Relaxed structures: Ti3MoN2

In Ti3MoN2, a fraction x of the Ti atoms was replaced by Hf. Every composition used one cell of 12 atoms with 6 of these sites, and the atoms and the lattice relaxed.

Ti3MoN2 (C2), relaxed in r2SCAN (VASP):
{"group": "C2", "cell": {"a": 5.9, "b": 8.593, "c": 4.168, "beta": 134.92}, "sites": [["Mo", "2b", 0, 0.0153, 0.5], ["N", "2a", 0, 0.9966, 0], ["N", "2b", 0, 0.2555, 0.5], ["Ti", "2a", 0, 0.2364, 0], ["Ti", "2a", 0, 0.7601, 0], ["Ti", "2b", 0, 0.4861, 0.5]]}

Ti3MoN2 (C2), relaxed in PBEsol (Quantum ESPRESSO):
{"group": "C2", "cell": {"a": 5.851, "b": 8.529, "c": 4.129, "beta": 134.86}, "sites": [["Mo", "2b", 0, 0.0156, 0.5], ["N", "2a", 0, 0.997, 0], ["N", "2b", 0, 0.2547, 0.5], ["Ti", "2a", 0, 0.2363, 0], ["Ti", "2a", 0, 0.7607, 0], ["Ti", "2b", 0, 0.4857, 0.5]]}

HfTi2MoN2 (C2), relaxed in r2SCAN (VASP):
{"group": "C2", "cell": {"a": 6.034, "b": 8.65, "c": 4.134, "beta": 133.21}, "sites": [["Hf", "2a", 0, 0.7541, 0], ["Mo", "2b", 0, 0.4938, 0.5], ["N", "2a", 0, 0.0027, 0], ["N", "2b", 0, 0.2481, 0.5], ["Ti", "2a", 0, 0.2355, 0], ["Ti", "2b", 0, 0.0159, 0.5]]}

HfTi2MoN2 (C2), relaxed in PBEsol (Quantum ESPRESSO):
{"group": "C2", "cell": {"a": 5.988, "b": 8.61, "c": 4.12, "beta": 133.45}, "sites": [["Hf", "2a", 0, 0.7552, 0], ["Mo", "2b", 0, 0.4899, 0.5], ["N", "2a", 0, 0.0044, 0], ["N", "2b", 0, 0.2478, 0.5], ["Ti", "2a", 0, 0.2359, 0], ["Ti", "2b", 0, 0.0167, 0.5]]}

Hf3Ti3Mo2N4 (C2), relaxed in PBEsol (Quantum ESPRESSO):
{"group": "C2", "cell": {"a": 5.996, "b": 8.882, "c": 6.034, "beta": 92.38}, "sites": [["Hf", "2a", 0, 0.757, 0], ["Hf", "4c", 0.2232, 0.0111, 0.7264], ["Mo", "4c", 0.2347, 0.4789, 0.7618], ["N", "2a", 0, 0.0073, 0], ["N", "2b", 0, 0.5082, 0.5], ["N", "4c", 0.2369, 0.2467, 0.7438], ["Ti", "2a", 0, 0.2372, 0], ["Ti", "2b", 0, 0.2786, 0.5], ["Ti", "2b", 0, 0.7382, 0.5]]}

Hf5TiMo2N4 (C2), relaxed in PBEsol (Quantum ESPRESSO):
{"group": "C2", "cell": {"a": 6.158, "b": 8.891, "c": 6.157, "beta": 91.23}, "sites": [["Hf", "2a", 0, 0.245, 0], ["Hf", "2a", 0, 0.7624, 0], ["Hf", "2b", 0, 0.2632, 0.5], ["Hf", "4c", 0.2489, 0.5102, 0.2527], ["Mo", "4c", 0.2484, 0.9822, 0.2509], ["N", "2a", 0, 0.0056, 0], ["N", "2b", 0, 0.5096, 0.5], ["N", "4c", 0.2431, 0.7468, 0.2567], ["Ti", "2b", 0, 0.7357, 0.5]]}

Hf3MoN2 (C2), relaxed in r2SCAN (VASP):
{"group": "C2", "cell": {"a": 6.221, "b": 9.113, "c": 4.263, "beta": 133.24}, "sites": [["Hf", "2a", 0, 0.2301, 0], ["Hf", "2a", 0, 0.7543, 0], ["Hf", "2b", 0, 0.4914, 0.5], ["Mo", "2b", 0, 0.0231, 0.5], ["N", "2a", 0, 0.9911, 0], ["N", "2b", 0, 0.26, 0.5]]}

Hf3MoN2 (started in C2), relaxed in PBEsol (Quantum ESPRESSO):
{"group": "Imm2", "cell": {"a": 4.255, "b": 4.503, "c": 9.041}, "sites": [["Hf", "2a", 0, 0, 0.2324], ["Hf", "2a", 0, 0, 0.755], ["Hf", "2b", 0, 0.5, 0.9907], ["Mo", "2b", 0, 0.5, 0.5222], ["N", "2a", 0, 0, 0.9926], ["N", "2b", 0, 0.5, 0.7569]]}
